Relaxed structures: Co3Pd5

Biaxial strain was applied to Co3Pd5 in the (001) plane. Positive strain is tensile. The atoms and the rest of the lattice relaxed, so that the only stress is the imposed one.

Co3Pd5 (P4/mmm), spin-polarized, relaxed in LDA (our DFT code):
{"group": "P4/mmm", "cell": {"a": 2.642, "c": 14.654}, "sites": [["Co", "1a", 0, 0, 0], ["Co", "2h", 0.5, 0.5, 0.3772], ["Pd", "1b", 0, 0, 0.5], ["Pd", "2g", 0, 0, 0.2592], ["Pd", "2h", 0.5, 0.5, 0.1191]]}

Co3Pd5 (P4/mmm), spin-polarized, relaxed in r2SCAN (our DFT code):
{"group": "P4/mmm", "cell": {"a": 2.685, "c": 15.102}, "sites": [["Co", "1a", 0, 0, 0], ["Co", "2h", 0.5, 0.5, 0.3771], ["Pd", "1b", 0, 0, 0.5], ["Pd", "2g", 0, 0, 0.2583], ["Pd", "2h", 0.5, 0.5, 0.1195]]}

Co3Pd5 (P4/mmm), -3% biaxial strain in the (001) plane, spin-polarized, relaxed in PBEsol (VASP):
{"group": "P4/mmm", "cell": {"a": 2.586, "c": 15.337}, "sites": [["Co", "1a", 0, 0, 0], ["Co", "2h", 0.5, 0.5, 0.3775], ["Pd", "1b", 0, 0, 0.5], ["Pd", "2g", 0, 0, 0.2586], ["Pd", "2h", 0.5, 0.5, 0.1197]]}

Co3Pd5 (P4/mmm), -3% biaxial strain in the (001) plane, spin-polarized, relaxed in LDA (our DFT code):
{"group": "P4/mmm", "cell": {"a": 2.563, "c": 15.179}, "sites": [["Co", "1a", 0, 0, 0], ["Co", "2h", 0.5, 0.5, 0.3776], ["Pd", "1b", 0, 0, 0.5], ["Pd", "2g", 0, 0, 0.2588], ["Pd", "2h", 0.5, 0.5, 0.1196]]}

Co3Pd5 (P4/mmm), -3% biaxial strain in the (001) plane, spin-polarized, relaxed in r2SCAN (our DFT code):
{"group": "P4/mmm", "cell": {"a": 2.605, "c": 15.608}, "sites": [["Co", "1a", 0, 0, 0], ["Co", "2h", 0.5, 0.5, 0.3775], ["Pd", "1b", 0, 0, 0.5], ["Pd", "2g", 0, 0, 0.258], ["Pd", "2h", 0.5, 0.5, 0.12]]}

Co3Pd5 (P4/mmm), -1.5% biaxial strain in the (001) plane, spin-polarized, relaxed in PBEsol (VASP):
{"group": "P4/mmm", "cell": {"a": 2.626, "c": 15.075}, "sites": [["Co", "1a", 0, 0, 0], ["Co", "2h", 0.5, 0.5, 0.3772], ["Pd", "1b", 0, 0, 0.5], ["Pd", "2g", 0, 0, 0.2587], ["Pd", "2h", 0.5, 0.5, 0.1195]]}

Co3Pd5 (P4/mmm), -1.5% biaxial strain in the (001) plane, spin-polarized, relaxed in LDA (our DFT code):
{"group": "P4/mmm", "cell": {"a": 2.602, "c": 14.918}, "sites": [["Co", "1a", 0, 0, 0], ["Co", "2h", 0.5, 0.5, 0.3774], ["Pd", "1b", 0, 0, 0.5], ["Pd", "2g", 0, 0, 0.259], ["Pd", "2h", 0.5, 0.5, 0.1194]]}

Co3Pd5 (P4/mmm), -1.5% biaxial strain in the (001) plane, spin-polarized, relaxed in r2SCAN (our DFT code):
{"group": "P4/mmm", "cell": {"a": 2.645, "c": 15.351}, "sites": [["Co", "1a", 0, 0, 0], ["Co", "2h", 0.5, 0.5, 0.3772], ["Pd", "1b", 0, 0, 0.5], ["Pd", "2g", 0, 0, 0.258], ["Pd", "2h", 0.5, 0.5, 0.1197]]}

Co3Pd5 (P4/mmm), +1.5% biaxial strain in the (001) plane, spin-polarized, relaxed in PBEsol (VASP):
{"group": "P4/mmm", "cell": {"a": 2.705, "c": 14.54}, "sites": [["Co", "1a", 0, 0, 0], ["Co", "2h", 0.5, 0.5, 0.3769], ["Pd", "1b", 0, 0, 0.5], ["Pd", "2g", 0, 0, 0.2592], ["Pd", "2h", 0.5, 0.5, 0.1189]]}

Co3Pd5 (P4/mmm), +1.5% biaxial strain in the (001) plane, spin-polarized, relaxed in LDA (our DFT code):
{"group": "P4/mmm", "cell": {"a": 2.682, "c": 14.382}, "sites": [["Co", "1a", 0, 0, 0], ["Co", "2h", 0.5, 0.5, 0.3771], ["Pd", "1b", 0, 0, 0.5], ["Pd", "2g", 0, 0, 0.2595], ["Pd", "2h", 0.5, 0.5, 0.1188]]}

Co3Pd5 (P4/mmm), +1.5% biaxial strain in the (001) plane, spin-polarized, relaxed in r2SCAN (our DFT code):
{"group": "P4/mmm", "cell": {"a": 2.726, "c": 14.843}, "sites": [["Co", "1a", 0, 0, 0], ["Co", "2h", 0.5, 0.5, 0.377], ["Pd", "1b", 0, 0, 0.5], ["Pd", "2g", 0, 0, 0.2587], ["Pd", "2h", 0.5, 0.5, 0.1193]]}

Co3Pd5 (P4/mmm), +3% biaxial strain in the (001) plane, spin-polarized, relaxed in PBEsol (VASP):
{"group": "P4/mmm", "cell": {"a": 2.745, "c": 14.256}, "sites": [["Co", "1a", 0, 0, 0], ["Co", "2h", 0.5, 0.5, 0.3768], ["Pd", "1b", 0, 0, 0.5], ["Pd", "2g", 0, 0, 0.2597], ["Pd", "2h", 0.5, 0.5, 0.1185]]}

Co3Pd5 (P4/mmm), +3% biaxial strain in the (001) plane, spin-polarized, relaxed in LDA (our DFT code):
{"group": "P4/mmm", "cell": {"a": 2.721, "c": 14.103}, "sites": [["Co", "1a", 0, 0, 0], ["Co", "2h", 0.5, 0.5, 0.377], ["Pd", "1b", 0, 0, 0.5], ["Pd", "2g", 0, 0, 0.2599], ["Pd", "2h", 0.5, 0.5, 0.1186]]}

Co3Pd5 (P4/mmm), +3% biaxial strain in the (001) plane, spin-polarized, relaxed in r2SCAN (our DFT code):
{"group": "P4/mmm", "cell": {"a": 2.766, "c": 14.572}, "sites": [["Co", "1a", 0, 0, 0], ["Co", "2h", 0.5, 0.5, 0.377], ["Pd", "1b", 0, 0, 0.5], ["Pd", "2g", 0, 0, 0.2593], ["Pd", "2h", 0.5, 0.5, 0.1191]]}

Co3Pd5 (P4/mmm), +3% biaxial strain in the (001) plane, other dimensions held, spin-polarized, relaxed in PBEsol (VASP):
{"group": "P4/mmm", "cell": {"a": 2.745, "c": 14.81}, "sites": [["Co", "1a", 0, 0, 0], ["Co", "2h", 0.5, 0.5, 0.3766], ["Pd", "1b", 0, 0, 0.5], ["Pd", "2g", 0, 0, 0.2596], ["Pd", "2h", 0.5, 0.5, 0.1184]]}

Co3Pd5 (P4/mmm), +3% biaxial strain in the (001) plane, other dimensions held, spin-polarized, relaxed in LDA (our DFT code):
{"group": "P4/mmm", "cell": {"a": 2.721, "c": 14.652}, "sites": [["Co", "1a", 0, 0, 0], ["Co", "2h", 0.5, 0.5, 0.3768], ["Pd", "1b", 0, 0, 0.5], ["Pd", "2g", 0, 0, 0.2598], ["Pd", "2h", 0.5, 0.5, 0.1184]]}

Co3Pd5 (P4/mmm), +3% biaxial strain in the (001) plane, other dimensions held, spin-polarized, relaxed in r2SCAN (our DFT code):
{"group": "P4/mmm", "cell": {"a": 2.766, "c": 15.104}, "sites": [["Co", "1a", 0, 0, 0], ["Co", "2h", 0.5, 0.5, 0.3772], ["Pd", "1b", 0, 0, 0.5], ["Pd", "2g", 0, 0, 0.2594], ["Pd", "2h", 0.5, 0.5, 0.1193]]}
